Relaxed structures: MgPtPdAu

One point defect at a time was put into MgPtPdAu: Pd-on-Pt antisite; Au vacancy. The perfect cell has 32 atoms. Its lattice was held, and the atoms relaxed.

MgPtPdAu (Pmmm), relaxed in r2SCAN+SOC:
{"group": "Pmmm", "cell": {"a": 3.914, "b": 3.992, "c": 4.022}, "sites": [["Au", "1g", 0, 0.5, 0.5], ["Mg", "1a", 0, 0, 0], ["Pd", "1f", 0.5, 0.5, 0], ["Pt", "1d", 0.5, 0, 0.5]]}

A neutral Pd-on-Pt antisite in MgPtPdAu (Pmmm), 32-atom cell, relaxed in r2SCAN:
{"group": "Fmmm", "cell": {"a": 8.038, "b": 15.681, "c": 16.028}, "sites": [["Au", "16m", 0, 0.1247, 0.1245], ["Au", "16m", 0, 0.125, 0.3749], ["Mg", "16k", 0.25, 0.125, 0.25], ["Mg", "16o", 0.2488, 0.1254, 0.5], ["Pd", "4a", 0, 0, 0], ["Pd", "16j", 0.25, 0.25, 0.1252], ["Pd", "16n", 0.2499, 0, 0.3749], ["Pt", "4b", 0, 0, 0.5], ["Pt", "8c", 0, 0.25, 0.25], ["Pt", "8h", 0, 0.2494, 0], ["Pt", "8i", 0, 0, 0.2494]]}

A neutral Pd-on-Pt antisite in MgPtPdAu (Pmmm), 32-atom cell, relaxed in PBEsol:
{"group": "Fmmm", "cell": {"a": 8.006, "b": 15.624, "c": 15.853}, "sites": [["Au", "16m", 0, 0.1247, 0.1247], ["Au", "16m", 0, 0.125, 0.375], ["Mg", "16k", 0.25, 0.1251, 0.25], ["Mg", "16o", 0.2495, 0.1251, 0.5], ["Pd", "4a", 0, 0, 0], ["Pd", "16j", 0.25, 0.25, 0.125], ["Pd", "16n", 0.2499, 0, 0.3748], ["Pt", "4b", 0, 0, 0.5], ["Pt", "8c", 0, 0.25, 0.25], ["Pt", "8h", 0, 0.2496, 0], ["Pt", "8i", 0, 0, 0.2495]]}

A neutral Pd-on-Pt antisite in MgPtPdAu (Pmmm), 32-atom cell, relaxed in r2SCAN+SOC:
{"group": "Fmmm", "cell": {"a": 8.045, "b": 15.654, "c": 15.967}, "sites": [["Au", "16m", 0, 0.1247, 0.3753], ["Au", "16m", 0, 0.125, 0.125], ["Mg", "16k", 0.25, 0.1251, 0.25], ["Mg", "16o", 0.2492, 0.1252, 0], ["Pd", "4b", 0, 0, 0.5], ["Pd", "16j", 0.25, 0.25, 0.1251], ["Pd", "16n", 0.2498, 0, 0.1253], ["Pt", "4a", 0, 0, 0], ["Pt", "8c", 0, 0.25, 0.25], ["Pt", "8h", 0, 0.2493, 0.5], ["Pt", "8i", 0, 0, 0.2506]]}

A neutral Au vacancy in MgPtPdAu (Pmmm), 32-atom cell, relaxed in r2SCAN:
{"group": "Fmmm", "cell": {"a": 8.038, "b": 15.681, "c": 16.028}, "sites": [["Au", "4a", 0, 0, 0], ["Au", "8c", 0, 0.25, 0.25], ["Au", "8h", 0, 0.2491, 0], ["Au", "8i", 0, 0, 0.2505], ["Mg", "16j", 0.25, 0.25, 0.1251], ["Mg", "16n", 0.2413, 0, 0.3786], ["Pd", "16k", 0.25, 0.1245, 0.25], ["Pd", "16o", 0.2438, 0.123, 0.5], ["Pt", "16m", 0, 0.1238, 0.1246], ["Pt", "16m", 0, 0.1248, 0.3768]]}

A neutral Au vacancy in MgPtPdAu (Pmmm), 32-atom cell, relaxed in PBEsol:
{"group": "Fmmm", "cell": {"a": 8.006, "b": 15.624, "c": 15.853}, "sites": [["Au", "4a", 0, 0, 0], ["Au", "8c", 0, 0.25, 0.25], ["Au", "8h", 0, 0.2491, 0], ["Au", "8i", 0, 0, 0.2503], ["Mg", "16j", 0.25, 0.25, 0.1252], ["Mg", "16n", 0.2409, 0, 0.3788], ["Pd", "16k", 0.25, 0.1242, 0.25], ["Pd", "16o", 0.2447, 0.1237, 0.5], ["Pt", "16m", 0, 0.1237, 0.1246], ["Pt", "16m", 0, 0.125, 0.3768]]}

A neutral Au vacancy in MgPtPdAu (Pmmm), 32-atom cell, relaxed in r2SCAN+SOC:
{"group": "Fmmm", "cell": {"a": 8.045, "b": 15.654, "c": 15.967}, "sites": [["Au", "4a", 0, 0, 0], ["Au", "8c", 0, 0.25, 0.25], ["Au", "8h", 0, 0.2491, 0], ["Au", "8i", 0, 0, 0.2506], ["Mg", "16j", 0.25, 0.25, 0.125], ["Mg", "16n", 0.2414, 0, 0.3786], ["Pd", "16k", 0.25, 0.1244, 0.25], ["Pd", "16o", 0.244, 0.1231, 0.5], ["Pt", "16m", 0, 0.1237, 0.1246], ["Pt", "16m", 0, 0.1251, 0.3767]]}
